Magnetic moments of Mn2As3O10 (P21/m)

The starting structure is that of Co2P3O10 (P21/m), with Co replaced by Mn, and P replaced by As.

VASP relaxed the atoms and the lattice in PBE+U, with PBE PAW potentials (O, Mn_pv, As), a 520 eV cutoff, Gaussian smearing of 0.05 eV, U = 3.9 eV on Mn d and 5×3×3 k-points along the computed cell's own vectors. r2SCAN was run once at that geometry, with no U, from the same starting spins. The spins are collinear and spin–orbit coupling is left out, so no moment has an orbital part. An atom's moment is the part within a sphere round it, so the atoms' moments needn't add up to the cell's. In a test, such moments on V to Ni lay typically 0.2 to 0.4 μB from measured ordered moments. In a test, a search of spin orders like the one below ended with antiparallel spins for three in four known antiferromagnets, and with parallel ones for seven in eight ferromagnets.

Computing times, on virtual CPUs of a shared server
Method | k-points | Work | Runs | Total CPU time
PBE+U (VASP) | 5×3×3 | 1 cell of 30 atoms, relaxed | 6 | 4 h
r2SCAN (VASP) | 5×3×3 | 1 cell of 30 atoms, fixed geometry | 1 | 80 min
A total includes any relaxation, mostly from another method's geometry, and further runs for band edges, spin states, other properties or references, whose cells and meshes can differ.

A machine-learned potential finds that the relaxed structure, once disturbed, distorts and gains about 14 meV per atom or more. In a metal, r2SCAN tends to overstate moments. The PBE+U formation energy is against the pure elements, each relaxed by the same method but with no U on Mn. It includes the fitted corrections of Wang et al. (2021) that the Materials Project uses: −0.687 eV for each O and −1.668 eV for each Mn. In a test on known compounds, such values lay typically 0.05 eV per atom from measured enthalpies, and over 0.18 in one case of ten. It doesn't show whether the crystal is stable against other compounds.

The crystal is monoclinic, P21/m (No. 11), with a = 4.962 Å, b = 9.031 Å, c = 9.448 Å, β = 97.1°. These and the sites are of the conventional cell, and the computed one has 30 atoms.

Element | Site | Position | Spin moment in PBE+U (μB) | Spin moment in r2SCAN (μB)
O | 2e | 0.3690, 1/4, 0.2767 | 0.01 | 0.01
O | 4f | 0.2039, 0.0882, 0.4922 | −0.04 | −0.01
O | 4f | 0.2953, 0.5895, 0.1910 | −0.03 | 0.00
O | 2e | 0.2950, 3/4, 0.4549 | 0.02 | 0.04
O | 2e | 0.4470, 1/4, 0.0121 | 0.01 | 0.02
O | 2e | 0.2117, 1/4, 0.7423 | −0.04 | 0.00
O | 4f | 0.8231, 0.0895, 0.2036 | 0.02 | 0.04
Mn | 4f | 0.0287, 0.5673, 0.3344 | 4.34 | 4.20
As | 2e | 0.6590, 1/4, 0.1791 | 0.03 | 0.03
As | 2e | 0.4595, 3/4, 0.1632 | 0.03 | 0.03
As | 2e | 0.3800, 1/4, 0.4635 | 0.03 | 0.04

Net spin moment of the 30-atom cell: PBE+U gives 18.00 μB, r2SCAN gives 18.00 μB
Formation energy: PBE+U gives −1.766 eV/atom
Volume: PBE+U gives 14.00 Å³ per atom

In PBE+U the state given has parallel spins, and no gap or one of under 0.1 eV. Its spins started with sizes of 5 μB on Mn. The crystal was first relaxed from a start with parallel spins, and two other patterns of signs were then tried at that geometry. The first state is the one given. The nearest other had antiparallel spins that cancel, and lay 54 meV per atom of Mn above it. An order that wasn't tried may lie lower. The relaxation kept the symmetry of the atoms and their starting spins. Any distortions of under 0.02 Å were then averaged out.